Relaxed structures from a DFT study of K on B's site in BN (P63/mmc)

They can include metastable forms and reference structures, such as a clean host or a free molecule. Learned potentials proposed many of the starting structures, and made any amorphous part.

A periodic cell (B47KN48, charge -2), relaxed in r2SCAN+rVV10:
96
Lattice="3.7508 -6.4965 6.5286 -7.5016 0 6.5286 -5.001 -8.662 0" pbc="T T T"
B -3.757 -5.001 1.149
B -1.302 -0.744 1.14
N -3.671 -7.988 1.249
N -2.512 -5.768 1.345
N -0.015 -1.439 1.331
B -1.268 -5.062 1.549
B -0.002 -2.868 1.542
N -3.747 -3.609 1.612
N -1.248 -3.612 1.583
B -2.497 -2.891 1.635
N -2.502 -1.45 1.604
K -5.355 -7.024 2.696
N -5.009 -11.538 4.815
B -3.738 -12.277 4.891
B -7.51 -10.103 4.934
B -5.001 -10.107 4.938
B -2.498 -10.127 4.945
N -8.751 -9.383 4.914
B -8.765 -7.936 4.935
N 0.006 -7.219 4.931
B 0.022 -5.764 4.909
N -1.256 -5.052 4.881
B -6.248 -3.61 4.914
B -1.248 -3.607 4.856
N -4.997 -2.891 4.912
N -2.503 -2.885 4.896
B -5.014 -1.436 4.89
N -2.513 -11.544 4.982
N -6.254 -9.378 5.022
N -3.756 -9.375 4.983
N -1.245 -9.389 4.951
B -1.234 -7.95 4.965
N -7.493 -7.221 5.029
B -7.503 -5.774 4.977
B -2.491 -5.776 5.006
N -6.241 -5.06 5.032
N 1.243 -5.043 4.969
B -3.752 -3.607 4.951
B -3.739 -7.947 5.141
N -2.495 -7.22 5.058
N -3.749 -5.056 5.061
B -6.258 -7.946 5.18
B -4.995 -5.768 5.197
N -4.997 -7.221 5.291
B -1.229 -12.277 5.479
B 2.515 -5.791 5.471
N -2.744 -14.594 7.101
N -1.236 -11.987 7.111
B -3.808 -13.771 7.582
B -2.481 -11.475 7.587
N -3.734 -12.283 7.724
B -11.223 -9.359 7.893
B -10.013 -7.259 7.901
B -4.967 -11.57 8.039
N -9.98 -10.135 8.093
N -2.502 -10.103 8.106
B -8.744 -9.392 8.146
N -8.718 -7.949 8.103
N -0.006 -5.776 8.104
N -6.228 -12.279 8.169
B -7.485 -11.56 8.235
N -7.484 -10.118 8.211
N -4.984 -10.122 8.171
B -6.237 -9.398 8.234
B -3.742 -9.389 8.223
B -1.244 -9.386 8.175
B -7.492 -7.228 8.203
B 0.004 -7.223 8.173
N -7.505 -5.779 8.195
B -1.244 -5.058 8.224
N -6.251 -3.605 8.186
B -4.986 -2.896 8.198
N -6.235 -7.95 8.272
N -3.745 -7.945 8.325
N -1.246 -7.943 8.286
B -4.994 -7.217 8.33
B -2.494 -7.222 8.328
N -5.003 -5.774 8.315
N -2.494 -5.78 8.322
B -3.746 -5.057 8.336
B -6.258 -5.047 8.262
N -3.734 -3.622 8.261
B -4.994 -10.111 11.34
N -6.242 -9.39 11.322
N -3.739 -9.398 11.344
N -6.242 -13.715 11.415
B -6.256 -12.271 11.414
N -4.983 -11.556 11.361
B -7.49 -10.128 11.414
B -6.228 -7.94 11.407
B -3.753 -7.94 11.402
N -2.498 -7.224 11.404
B -7.536 -14.417 11.509
N -7.477 -11.547 11.484
N -4.99 -7.243 11.478
N -8.738 -13.722 11.636

A periodic cell (B47KN48, atomic moments summing to 1.6 μB), relaxed in r2SCAN+rVV10:
96
Lattice="3.7508 -6.4965 6.5286 -7.5016 0 6.5286 -5.001 -8.662 0" pbc="T T T"
N -3.602 -8.006 1.024
B -1.267 -0.726 1.206
N -0.003 -1.434 1.322
N -2.491 -5.768 1.421
B -3.751 -5.054 1.385
N -3.75 -3.6 1.524
N -1.249 -3.601 1.539
B -2.503 -2.884 1.502
B -0.003 -2.873 1.509
B -1.251 -5.047 1.56
K -5.032 -7.518 3.034
B -3.753 -12.265 4.846
N -2.505 -11.538 4.841
B -0.003 -5.769 4.85
N 1.242 -5.044 4.768
B -5 -1.441 4.848
N -5.005 -11.538 4.941
N -8.748 -9.379 4.924
N -1.252 -9.379 4.93
B -8.749 -7.936 4.934
N -0.006 -7.214 4.858
N -1.257 -5.05 4.933
B -6.249 -3.61 4.939
B -1.253 -3.604 4.944
N -4.999 -2.888 4.917
B -7.505 -10.101 5.017
B -2.5 -10.103 4.974
B -1.251 -7.938 4.979
B -7.502 -5.77 5.046
B -3.753 -3.606 4.997
N -2.502 -2.882 4.969
B -5.002 -10.108 5.117
N -7.495 -7.217 5.122
B -2.498 -5.769 5.09
N -6.246 -5.054 5.109
N -3.753 -5.051 5.143
N -6.252 -9.376 5.184
N -3.752 -9.375 5.162
N -2.503 -7.217 5.157
B -5.002 -5.761 5.311
B -6.265 -7.938 5.364
B -3.738 -7.94 5.364
N -5.002 -7.21 5.514
N -2.65 -14.496 7.514
B -3.779 -13.703 7.813
N -1.254 -12.174 7.809
B -11.237 -9.393 7.77
B -9.979 -7.21 7.849
B -2.504 -11.548 7.946
N 1.235 -7.943 7.95
N -3.764 -12.265 7.969
N -9.992 -10.113 8.013
B -0.009 -7.214 8.042
N -0.025 -5.771 8.013
B -5.003 -11.549 8.14
N -2.505 -10.097 8.133
B -8.749 -9.381 8.109
B -1.251 -9.382 8.124
N -8.737 -7.939 8.084
B -1.261 -5.047 8.149
N -6.258 -3.598 8.149
B -5.002 -2.885 8.137
N -6.257 -12.266 8.174
B -7.506 -11.545 8.212
N -7.503 -10.102 8.222
N -5.002 -10.105 8.242
B -3.75 -9.384 8.238
N -1.253 -7.937 8.175
B -7.501 -7.212 8.213
B -2.5 -7.216 8.247
N -7.503 -5.767 8.197
N -2.507 -5.772 8.235
B -6.257 -5.041 8.232
N -3.754 -3.606 8.218
B -6.253 -9.383 8.27
N -6.253 -7.938 8.298
N -3.753 -7.938 8.296
B -5.002 -7.212 8.311
N -5.008 -5.767 8.29
B -3.755 -5.048 8.263
B -7.499 -14.431 11.299
N -8.75 -13.71 11.256
N -6.237 -13.712 11.318
B -8.752 -12.27 11.327
B -6.247 -12.27 11.347
N -7.498 -11.546 11.327
N -6.25 -9.383 11.345
B -6.252 -7.938 11.331
B -3.748 -7.94 11.298
N -5.001 -7.218 11.277
N -2.496 -7.219 11.289
B -4.999 -5.768 11.294
N -4.992 -11.551 11.409
B -7.501 -10.105 11.373
B -4.998 -10.106 11.367
N -3.745 -9.388 11.359

A periodic cell (B47KN48, charge +2), relaxed in r2SCAN+rVV10:
96
Lattice="3.7508 -6.4965 6.5286 -7.5016 0 6.5286 -5.001 -8.662 0" pbc="T T T"
B -1.258 -5.063 1.732
N -1.254 -3.617 1.72
B 0 -2.896 1.698
N -3.758 -3.6 1.82
B -2.493 -2.893 1.773
N -2.507 -1.444 1.776
N -2.504 -5.787 1.915
N 0.01 -1.458 1.859
B -1.228 -0.736 1.942
B -3.734 -9.413 1.953
B -2.484 -7.231 2.006
B -3.743 -5.056 2.009
N -6.378 -8.007 2.132
N -3.603 -8.051 2.296
N -5.028 -5.602 2.252
N 1.253 -5.053 4.636
B -3.755 -12.27 4.728
N -2.498 -11.553 4.667
B -8.757 -7.94 4.832
N 0.004 -7.218 4.842
B 0.003 -5.777 4.817
B -5.001 -1.442 4.796
N -4.996 -11.555 4.908
B -2.501 -10.111 4.865
N -8.756 -9.382 4.866
N -1.25 -9.388 4.866
B -1.248 -7.943 4.929
N -1.242 -5.055 4.941
B -6.258 -3.606 4.925
B -1.249 -3.611 4.946
N -5.006 -2.882 4.913
B -7.505 -10.105 4.963
B -5 -10.11 4.992
N -6.253 -9.387 5.023
N -3.746 -9.397 5.013
B -6.257 -7.94 5.023
B -3.753 -7.948 5.028
N -7.516 -7.218 4.976
N -2.495 -7.221 5.019
B -7.512 -5.776 4.957
B -5.005 -5.779 5.029
B -2.498 -5.776 5.007
N -3.749 -5.052 5.025
N -6.261 -5.049 5.015
B -3.753 -3.609 4.978
N -2.5 -2.888 4.972
N -5.003 -7.222 5.072
K -1.07 -13.711 6.735
B -7.504 -11.547 8.036
B -5.006 -7.217 8.032
N -5.007 -5.773 7.999
N -2.496 -5.773 8.002
B -3.751 -5.052 7.984
N -3.751 -3.608 8.004
N -6.252 -12.268 8.073
N -7.505 -10.105 8.084
N -5.005 -10.099 8.139
B -6.255 -9.381 8.089
N -6.256 -7.941 8.074
N -3.754 -7.935 8.068
N -1.251 -7.936 8.14
B -2.503 -7.215 8.054
N -7.513 -5.775 8.14
B -6.259 -5.056 8.056
B -1.246 -5.047 8.082
N -6.258 -3.613 8.105
B -5.003 -2.9 8.102
B -5.01 -11.539 8.178
N -9.99 -10.123 8.23
B -8.747 -9.389 8.205
B -3.762 -9.374 8.161
B -7.502 -7.215 8.155
B 0.001 -7.215 8.221
N -0.004 -5.774 8.218
N -2.508 -10.085 8.272
B -1.253 -9.375 8.259
N -8.74 -7.949 8.293
B -3.761 -13.692 8.429
N -3.769 -12.256 8.35
B -2.531 -11.532 8.467
N -3.753 -5.049 10.78
B -7.49 -14.442 10.927
B -8.757 -12.256 10.957
B -5.012 -5.777 10.953
N -7.507 -11.55 11.139
N -5.001 -7.213 11.129
N -2.5 -7.215 11.127
N -6.257 -13.715 11.155
B -6.249 -12.267 11.21
B -3.753 -7.945 11.189
B -7.506 -10.105 11.299
N -6.254 -9.381 11.333
B -6.252 -7.937 11.287
N -5.01 -11.548 11.385
B -5.005 -10.104 11.363
N -3.755 -9.377 11.362

A periodic cell (B47KN48, charge -1, atomic moments summing to 0.8 μB), relaxed in r2SCAN+rVV10:
96
Lattice="3.7508 -6.4965 6.5286 -7.5016 0 6.5286 -5.001 -8.662 0" pbc="T T T"
B -1.312 -0.744 1.142
B -3.761 -4.993 1.156
N -3.617 -8.02 1.334
N -2.51 -5.75 1.349
N -0.03 -1.449 1.331
B -1.261 -5.048 1.56
N -3.751 -3.601 1.575
N -1.252 -3.607 1.588
B -2.504 -2.887 1.614
B -0.006 -2.881 1.551
N -2.51 -1.45 1.568
K -5.418 -6.999 2.778
N -5.009 -11.539 4.825
B -3.739 -12.275 4.913
B -7.51 -10.102 4.941
N -8.753 -9.382 4.913
N -1.246 -9.387 4.943
B -8.761 -7.936 4.937
N 0.004 -7.218 4.921
B 0.017 -5.764 4.915
N -1.257 -5.05 4.879
B -6.249 -3.61 4.922
B -1.25 -3.605 4.861
N -4.999 -2.89 4.914
N -2.506 -2.883 4.897
B -5.013 -1.437 4.876
N -2.512 -11.543 5.007
B -5.002 -10.108 4.958
B -2.498 -10.123 4.956
N -6.255 -9.378 5.046
N -3.757 -9.374 4.99
B -1.238 -7.947 4.96
B -7.502 -5.773 5.01
B -2.492 -5.773 5.016
N 1.24 -5.043 4.992
B -3.753 -3.606 4.957
N -7.492 -7.221 5.063
N -2.499 -7.218 5.058
N -6.24 -5.06 5.064
N -3.751 -5.054 5.08
B -6.258 -7.95 5.232
B -3.739 -7.947 5.167
B -4.993 -5.766 5.245
N -4.996 -7.221 5.343
B 2.517 -5.792 5.448
B -1.225 -12.279 5.455
N -2.686 -14.576 7.145
N -1.22 -12.05 7.159
B -3.797 -13.763 7.58
B -2.481 -11.491 7.59
N -3.73 -12.285 7.74
B -11.267 -9.418 7.888
B -9.983 -7.192 7.899
B -4.974 -11.569 8.035
N -0.006 -5.777 8.046
N -10 -10.123 8.095
N -2.504 -10.105 8.057
B -8.758 -9.382 8.147
B -1.251 -9.38 8.131
N -8.737 -7.934 8.107
B -0.005 -7.222 8.125
N -6.237 -12.275 8.155
B -7.492 -11.552 8.229
N -7.504 -10.107 8.211
N -4.991 -10.121 8.164
B -6.246 -9.398 8.236
B -3.746 -9.39 8.197
N -1.254 -7.94 8.242
B -7.492 -7.218 8.219
N -7.511 -5.773 8.213
B -1.246 -5.056 8.187
N -6.257 -3.606 8.203
B -4.997 -2.899 8.209
N -6.245 -7.95 8.282
N -3.75 -7.946 8.311
B -4.998 -7.218 8.332
B -2.501 -7.218 8.298
N -5.005 -5.773 8.329
N -2.497 -5.775 8.301
B -6.257 -5.05 8.28
B -3.749 -5.054 8.334
N -3.742 -3.612 8.266
B -4.995 -10.11 11.343
N -6.242 -9.39 11.32
N -3.739 -9.398 11.346
N -6.241 -13.714 11.411
B -6.253 -12.267 11.413
N -4.981 -11.556 11.377
B -7.49 -10.124 11.413
B -6.232 -7.941 11.404
B -3.757 -7.941 11.392
N -2.5 -7.223 11.391
B -7.532 -14.419 11.464
N -7.475 -11.546 11.494
N -4.993 -7.241 11.483
N -8.731 -13.726 11.634

A periodic cell (B47KN48, charge +1, atomic moments summing to 2.2 μB), relaxed in r2SCAN+rVV10:
96
Lattice="3.7508 -6.4965 6.5286 -7.5016 0 6.5286 -5.001 -8.662 0" pbc="T T T"
N -3.541 -8.044 0.999
B -1.262 -0.743 1.254
B -3.745 -5.032 1.367
N -0.001 -1.435 1.377
N -2.508 -5.768 1.464
N -3.752 -3.598 1.505
B -2.5 -2.882 1.517
B -1.251 -5.047 1.607
N -1.254 -3.602 1.578
B 0.001 -2.879 1.554
K -4.992 -7.413 2.969
B -3.755 -12.268 4.837
N -2.505 -11.54 4.838
N 1.243 -5.046 4.77
B -5.001 -1.442 4.836
N -5.005 -11.54 4.929
N -8.748 -9.381 4.904
N -1.253 -9.381 4.92
B -8.749 -7.938 4.91
N -0.006 -7.216 4.863
B -0.002 -5.77 4.851
N -1.257 -5.051 4.932
B -6.25 -3.609 4.941
B -1.254 -3.605 4.936
N -4.999 -2.889 4.909
B -7.506 -10.103 4.996
B -2.502 -10.102 4.954
B -1.25 -7.938 4.971
B -7.503 -5.771 5.041
B -3.753 -3.607 4.989
N -2.503 -2.884 4.953
B -5.003 -10.107 5.09
N -3.753 -9.375 5.131
N -7.496 -7.218 5.099
N -2.504 -7.218 5.144
B -2.498 -5.77 5.086
N -6.247 -5.054 5.103
N -3.754 -5.053 5.13
N -6.252 -9.377 5.152
B -6.267 -7.941 5.332
B -3.739 -7.943 5.342
B -5.003 -5.76 5.306
N -5.003 -7.213 5.486
N -2.691 -14.518 7.531
N -1.26 -12.188 7.664
B -3.796 -13.698 7.843
B -11.231 -9.42 7.805
B -2.519 -11.522 7.925
B -9.958 -7.209 7.868
N -3.755 -12.261 8.002
N -9.987 -10.119 8.046
N 1.236 -7.942 7.981
N -0.029 -5.771 8.037
N -2.51 -10.093 8.108
B -8.743 -9.384 8.13
B -1.255 -9.373 8.105
N -8.732 -7.939 8.11
B -0.01 -7.213 8.059
N -6.254 -12.266 8.191
B -7.504 -11.546 8.224
B -5.009 -11.543 8.165
N -7.501 -10.104 8.234
N -5.002 -10.103 8.246
B -3.759 -9.373 8.23
N -1.254 -7.938 8.175
B -7.495 -7.211 8.234
B -2.507 -7.212 8.245
N -7.51 -5.767 8.226
N -2.51 -5.773 8.234
B -1.268 -5.045 8.163
N -6.258 -3.601 8.178
N -3.752 -3.608 8.229
B -4.999 -2.894 8.161
B -6.256 -9.381 8.277
N -6.253 -7.937 8.304
N -3.755 -7.935 8.292
B -5.005 -7.209 8.311
N -5.011 -5.766 8.291
B -6.259 -5.044 8.251
B -3.758 -5.049 8.266
N -8.75 -13.712 11.245
B -7.5 -14.434 11.277
N -6.238 -13.712 11.297
B -8.752 -12.274 11.318
B -6.246 -12.272 11.338
N -7.499 -11.548 11.333
B -6.252 -7.938 11.335
B -3.749 -7.94 11.297
N -5.001 -7.219 11.282
N -2.496 -7.22 11.277
B -5 -5.77 11.285
N -4.993 -11.551 11.414
B -7.501 -10.105 11.371
B -4.998 -10.106 11.376
N -6.25 -9.384 11.355
N -3.746 -9.388 11.369

A periodic cell (B47KN48, charge +1, atomic moments summing to 2.2 μB), relaxed in r2SCAN+rVV10:
96
Lattice="3.7508 -6.4965 6.5286 -7.5016 0 6.5286 -5.001 -8.662 0" pbc="T T T"
N -3.56 -8.065 0.984
B -1.286 -0.763 1.3
B -3.744 -5.04 1.369
N -0.02 -1.442 1.44
N -2.517 -5.787 1.464
N -3.769 -3.604 1.526
B -2.517 -2.9 1.542
N -2.531 -1.462 1.478
B -1.264 -5.06 1.614
N -1.269 -3.614 1.609
B -0.016 -2.893 1.597
K -5.007 -7.317 2.916
B -3.77 -12.276 4.83
N -2.523 -11.55 4.807
N 1.226 -5.058 4.791
B -5.019 -1.452 4.825
N -5.022 -11.553 4.914
B -2.52 -10.114 4.932
N -8.765 -9.392 4.881
N -1.271 -9.392 4.91
B -8.769 -7.949 4.892
N -0.024 -7.228 4.877
B -0.021 -5.783 4.865
N -1.274 -5.061 4.93
B -6.267 -3.618 4.941
B -1.273 -3.616 4.925
N -5.018 -2.898 4.903
N -2.521 -2.894 4.932
B -7.522 -10.112 4.967
B -1.27 -7.952 4.971
B -7.523 -5.78 5.027
B -3.772 -3.617 4.976
B -5.02 -10.12 5.059
N -6.268 -9.386 5.108
N -3.771 -9.386 5.099
N -7.515 -7.228 5.07
N -2.523 -7.228 5.126
B -2.516 -5.78 5.076
N -6.267 -5.064 5.096
N -3.773 -5.064 5.113
B -6.286 -7.953 5.288
B -3.757 -7.956 5.309
B -5.022 -5.769 5.285
N -5.022 -7.227 5.438
N -2.695 -14.532 7.529
N -1.279 -12.074 7.64
B -11.247 -9.435 7.837
B -3.821 -13.715 7.864
B -2.554 -11.529 7.928
B -9.97 -7.222 7.865
N -3.777 -12.285 8.02
N -0.048 -5.787 8.032
N -10.002 -10.133 8.051
N -2.529 -10.096 8.113
B -8.758 -9.399 8.114
B -1.273 -9.385 8.113
N -8.745 -7.953 8.085
B -0.03 -7.231 8.062
B -1.289 -5.059 8.146
N -6.273 -12.281 8.182
B -7.523 -11.559 8.21
B -5.028 -11.557 8.168
N -7.518 -10.117 8.217
N -5.021 -10.117 8.237
B -3.779 -9.384 8.221
N -1.27 -7.947 8.176
B -7.507 -7.224 8.21
B -2.523 -7.226 8.233
N -7.523 -5.782 8.22
N -2.528 -5.787 8.217
B -6.273 -5.057 8.248
B -3.774 -5.062 8.249
N -6.274 -3.613 8.195
N -3.769 -3.622 8.211
B -5.014 -2.908 8.161
B -6.271 -9.394 8.258
N -6.268 -7.951 8.282
N -3.772 -7.946 8.275
B -5.021 -7.222 8.292
N -5.025 -5.78 8.276
N -8.769 -13.723 11.245
B -7.519 -14.445 11.271
N -6.259 -13.724 11.29
B -8.771 -12.282 11.297
B -6.266 -12.282 11.325
N -7.516 -11.558 11.305
B -3.767 -7.95 11.308
N -5.021 -7.229 11.306
N -2.515 -7.232 11.275
B -5.017 -5.781 11.299
N -5.014 -11.559 11.41
B -7.52 -10.117 11.362
B -5.018 -10.114 11.382
N -6.269 -9.394 11.363
N -3.764 -9.396 11.38
B -6.271 -7.95 11.353

A periodic cell (B47KN48, charge -1, atomic moments summing to 0.8 μB), relaxed in r2SCAN+rVV10:
96
Lattice="3.7508 -6.4965 6.5286 -7.5016 0 6.5286 -5.001 -8.662 0" pbc="T T T"
N -2.491 -5.823 1.206
N 0.043 -1.435 1.194
B -3.768 -5.094 1.288
B -1.227 -0.693 1.269
N -1.242 -3.618 1.436
B -2.495 -2.893 1.436
N -2.487 -1.449 1.44
N -3.741 -3.624 1.453
K -4.343 -7.626 2.861
B -6.239 -3.628 4.842
N -4.985 -2.913 4.834
B -5.005 -1.457 4.834
B -3.741 -12.285 4.906
N -2.498 -11.556 4.89
B -7.501 -10.116 4.947
N -8.741 -9.398 4.891
B -8.748 -7.944 4.873
N 0.005 -7.233 4.907
B -7.491 -5.789 4.899
B 0.013 -5.787 4.907
N 1.254 -5.063 4.853
B -3.743 -3.626 4.929
B -1.243 -3.622 4.943
N -2.492 -2.901 4.927
N -4.996 -11.558 4.955
B -2.49 -10.126 5.006
N -1.243 -9.397 4.958
B -1.235 -7.958 5.017
N -7.477 -7.232 4.954
N -6.235 -5.072 4.975
N -1.245 -5.068 4.958
B -4.996 -10.124 5.082
N -6.242 -9.394 5.073
B -2.486 -5.787 5.09
N -3.742 -5.072 5.073
N -3.743 -9.394 5.167
B -6.253 -7.951 5.161
N -2.491 -7.235 5.178
B -4.999 -5.78 5.17
B -3.734 -7.959 5.347
N -4.998 -7.228 5.351
N -10.978 -8.102 6.97
B -11.156 -9.429 7.504
B -9.921 -7.285 7.514
N -2.58 -14.448 7.835
N -1.282 -12.206 7.863
B -8.761 -5.073 7.95
B -7.491 -2.876 7.942
B -3.753 -13.714 8.017
B -2.504 -11.556 8.033
N -9.98 -10.126 8.014
N -8.731 -7.955 8.028
N -3.769 -12.264 8.097
B -8.733 -9.4 8.089
B -1.24 -9.399 8.116
B 0.015 -7.224 8.103
N -7.505 -5.781 8.111
N -0.014 -5.782 8.137
N -6.251 -3.61 8.099
N -6.256 -12.277 8.244
B -5.003 -11.554 8.208
N -7.495 -10.115 8.246
N -2.504 -10.097 8.157
B -3.747 -9.385 8.249
N -1.238 -7.951 8.191
B -7.498 -7.224 8.172
B -6.258 -5.052 8.188
B -1.253 -5.062 8.24
B -4.996 -2.897 8.158
B -7.5 -11.56 8.267
N -5.002 -10.105 8.255
B -6.248 -9.387 8.275
N -6.25 -7.942 8.289
N -3.749 -7.94 8.287
B -5 -7.217 8.308
B -2.488 -7.225 8.277
N -5.009 -5.774 8.291
N -2.503 -5.783 8.277
B -3.75 -5.061 8.307
N -3.751 -3.618 8.274
B -6.238 -12.298 11.343
N -4.98 -11.564 11.307
B -4.987 -10.124 11.304
N -6.242 -9.4 11.337
N -3.737 -9.409 11.29
B -3.729 -7.953 11.335
N -6.222 -13.717 11.391
B -8.745 -12.307 11.445
N -7.492 -11.564 11.377
B -7.491 -10.129 11.391
B -6.235 -7.953 11.375
N -2.492 -7.254 11.389
N -4.992 -7.233 11.368
B -4.974 -5.776 11.433
N -8.748 -13.726 11.501
B -7.475 -14.46 11.899

A periodic cell (B47KN48, charge -2), relaxed in r2SCAN+rVV10:
96
Lattice="3.7508 -6.4965 6.5286 -7.5016 0 6.5286 -5.001 -8.662 0" pbc="T T T"
K -4.612 -6.983 0.546
N -3.758 -3.619 1.724
N -1.261 -3.622 1.732
B -2.514 -2.895 1.698
B -0.008 -2.876 1.74
N -2.52 -1.469 1.685
B -1.285 -5.07 1.8
N -6.323 -7.98 1.934
N 0.01 -1.444 1.923
B -1.277 -0.691 1.866
B -3.707 -9.409 2.118
N -2.523 -5.791 2.091
B -2.449 -7.277 2.223
B -3.78 -4.986 2.232
N -3.522 -8.099 2.688
N -5.031 -5.5 2.695
B -3.777 -7.953 4.314
B -5.032 -5.777 4.314
N -5.026 -7.224 4.685
N -2.507 -11.56 4.787
B -2.531 -10.099 4.831
N -3.766 -9.406 4.83
N -1.266 -9.38 4.82
B -8.751 -7.936 4.846
B -6.226 -7.919 4.827
N -2.502 -7.207 4.813
N 1.246 -5.054 4.816
N -6.289 -5.044 4.833
N -3.748 -5.046 4.822
B -5.004 -1.451 4.819
B -3.765 -12.271 4.863
B -7.498 -10.101 4.949
B -5.003 -10.1 4.931
N -8.764 -9.382 4.877
N -6.26 -9.385 4.948
B -1.281 -7.923 4.877
N -7.522 -7.214 4.907
N -0.006 -7.214 4.923
B -7.51 -5.769 4.892
B -2.522 -5.78 4.912
B -0.012 -5.772 4.936
B -6.268 -3.625 4.87
B -3.755 -3.629 4.905
N -5.014 -2.887 4.853
N -5.004 -11.557 4.992
N -1.251 -5.052 5.02
B -1.257 -3.611 5.012
N -2.506 -2.885 4.998
N -6.265 -7.95 8.024
N -3.768 -7.949 7.986
B -5.016 -7.226 7.965
B -2.515 -7.232 7.992
N -5.027 -5.782 7.994
N -2.524 -5.785 8.007
B -3.773 -5.066 7.978
N -3.762 -3.62 8.014
N -6.256 -12.28 8.116
B -7.506 -11.561 8.052
N -7.51 -10.116 8.074
N -5.011 -10.116 8.113
B -6.258 -9.394 8.055
B -3.761 -9.391 8.064
N -1.265 -7.951 8.053
B -7.514 -7.227 8.117
B -0.007 -7.226 8.146
B -6.278 -5.059 8.074
B -1.267 -5.067 8.098
N -6.266 -3.617 8.144
B -5.013 -2.896 8.091
B -4.988 -11.564 8.214
N -10.004 -10.124 8.206
N -2.517 -10.105 8.191
B -8.758 -9.394 8.175
B -1.261 -9.39 8.168
N -8.751 -7.947 8.242
N -7.528 -5.783 8.166
N -0.037 -5.783 8.197
B -3.741 -13.755 8.388
N -3.749 -12.264 8.446
B -2.504 -11.498 8.646
N -8.767 -13.716 11.022
B -7.506 -14.444 11.106
B -8.773 -12.262 11.131
N -7.521 -11.548 11.249
N -2.511 -7.217 11.237
B -5.022 -5.777 11.185
N -6.271 -13.713 11.264
B -6.264 -12.265 11.305
B -7.526 -10.095 11.346
B -3.764 -7.942 11.309
N -5.013 -7.214 11.284
N -5.031 -11.543 11.442
B -5.02 -10.102 11.429
N -6.27 -9.379 11.403
N -3.771 -9.374 11.427
B -6.269 -7.934 11.394

A periodic cell (B47KN48, charge -2), relaxed in r2SCAN+rVV10:
96
Lattice="3.7508 -6.4965 6.5286 -7.5016 0 6.5286 -5.001 -8.662 0" pbc="T T T"
B -1.273 -5.065 1.743
N -3.744 -3.607 1.669
N -1.249 -3.611 1.704
B -2.499 -2.887 1.653
B -0.002 -2.863 1.746
N -2.499 -1.449 1.668
N -2.515 -5.786 2.003
N 0.004 -1.427 2.001
B -3.686 -9.4 2.142
B -2.452 -7.265 2.143
B -3.772 -4.996 2.137
B -1.306 -0.733 2.132
N -6.473 -8.065 2.611
N -3.528 -8.068 2.627
N -5.006 -5.515 2.626
B -6.232 -7.933 4.335
B -3.765 -7.931 4.328
B -5.001 -5.792 4.329
N -5 -7.218 4.674
N -2.494 -11.56 4.822
B -2.52 -10.096 4.835
N -8.75 -9.384 4.817
N -6.246 -9.403 4.801
N -3.75 -9.403 4.796
N -1.252 -9.382 4.825
B -8.735 -7.932 4.817
N -7.519 -7.208 4.787
N -2.483 -7.206 4.792
N 1.259 -5.057 4.835
N -6.272 -5.045 4.798
N -3.73 -5.045 4.798
N -5.001 -2.89 4.837
B -4.988 -1.453 4.803
B -3.753 -12.269 4.884
B -7.478 -10.103 4.884
B -4.997 -10.095 4.889
B -1.268 -7.925 4.862
N 0.007 -7.216 4.913
B -7.496 -5.78 4.869
B -2.507 -5.779 4.887
B -0.002 -5.775 4.928
B -6.254 -3.63 4.856
B -3.741 -3.63 4.887
N -4.99 -11.558 5
N -1.237 -5.053 5.006
B -1.244 -3.611 5.005
N -2.493 -2.889 4.987
K -1.242 -13.704 7.18
N -3.751 -7.942 7.948
B -5.003 -7.219 7.907
B -7.496 -11.552 8.043
B -6.244 -9.384 8.019
B -3.749 -9.385 8.04
N -6.251 -7.94 7.982
N -1.249 -7.942 8.016
B -2.503 -7.222 7.954
N -5.012 -5.771 7.957
N -2.501 -5.775 7.971
B -3.757 -5.057 7.952
B -6.264 -5.048 8.039
N -3.751 -3.612 8.006
N -6.242 -12.271 8.114
N -7.496 -10.109 8.056
N -4.997 -10.116 8.091
B -1.248 -9.385 8.128
B -7.501 -7.22 8.068
B 0.001 -7.221 8.134
N -7.514 -5.773 8.12
B -1.248 -5.054 8.071
N -6.26 -3.602 8.128
B -5.002 -2.887 8.087
B -4.974 -11.562 8.223
N -9.996 -10.118 8.204
N -2.507 -10.097 8.177
B -8.747 -9.386 8.152
N -8.74 -7.941 8.201
N -0.011 -5.774 8.189
N -3.739 -12.276 8.518
B -3.794 -13.756 8.655
B -2.484 -11.486 8.652
N -8.756 -13.717 11.07
B -7.495 -14.442 11.162
B -8.758 -12.264 11.191
B -5.012 -5.778 11.185
N -6.266 -13.714 11.32
N -7.51 -11.549 11.306
B -3.75 -7.947 11.316
N -5 -7.216 11.296
N -2.5 -7.219 11.256
B -6.254 -12.268 11.366
B -7.513 -10.097 11.373
B -5.006 -10.107 11.45
N -6.256 -9.381 11.422
N -3.758 -9.377 11.429
B -6.257 -7.938 11.394
N -5.018 -11.546 11.479
